Cubic Be4TeS7 from first principles

This crystal was built from Be4TeO7 (F-43m) by replacing O by S.

VASP relaxed the cell in PBE, with PBE PAW potentials (Be, S, Te), a 520 eV cutoff, Gaussian smearing of 0.1 eV. A copy was also relaxed with the machine-learned potential MACE-MPA-0, r2SCAN (VASP) and PBE+D3(BJ) (GPAW).

Computing times, on virtual CPUs of a shared server
Method | k-points | One run
PBE (VASP) | 5×5×5 | not given
PBE+D3(BJ) (GPAW) | 5×5×5 | 2.3 min on 2 CPUs
r2SCAN (VASP) | 5×5×5 | not given
HSE06 (VASP) | 3×3×3 | not given
MACE-MPA-0 | n/a | under 1 s on 1 CPU
One run is the wall time to compute the 12-atom cell from scratch, at fixed geometry with those k-points, plus any analysis of its bands, orbitals and charges, which differs between methods.

A machine-learned potential finds that this structure, once disturbed, distorts and gains at least 80 meV per atom. The density of states is a broadened average over interpolated bands, and can be 20% or more from the value at the Fermi level itself. The orbitals' densities at the program's own Fermi level add up to more than the PBE density of states. Two such values in three are over 10% too low, and some by half. The formation energy's elemental references include the S8 molecule.

The crystal is cubic (F-43m). Its primitive cell in extended XYZ format, in Å:
12
Lattice="0 4.946 4.946 4.946 0 4.946 4.946 4.946 0" pbc="T T T"
Be 6.212 3.68 6.212
Be 3.68 3.68 3.68
Be 6.212 6.212 3.68
Be 3.68 6.212 6.212
S 2.473 2.473 2.473
S 4.946 4.946 2.59
S 2.59 4.946 4.946
S 7.302 4.946 4.946
S 4.946 4.946 7.302
S 4.946 7.302 4.946
S 4.946 2.59 4.946
Te 0 0 0

Formation energy (eV/atom): PBE gives −0.419, MACE-MPA-0 gives −0.469, r2SCAN gives −0.521, PBE+D3(BJ) gives −0.500
Volume per atom (Å³): PBE gives 20.17, MACE-MPA-0 gives 20.17, r2SCAN gives 19.79, PBE+D3(BJ) gives 19.52
Bulk modulus (GPa): MACE-MPA-0 gives 47
Density of states within 0.4 eV of E_F (states/eV per atom): PBE gives 0.53, r2SCAN gives 0.46, PBE+D3(BJ) gives 0.50

It has no band gap in PBE, and the states at the Fermi level are mainly S p.

At 0 K, MACE-MPA-0 finds it unstable, with imaginary vibration at the zone centre (down to 67i cm⁻¹).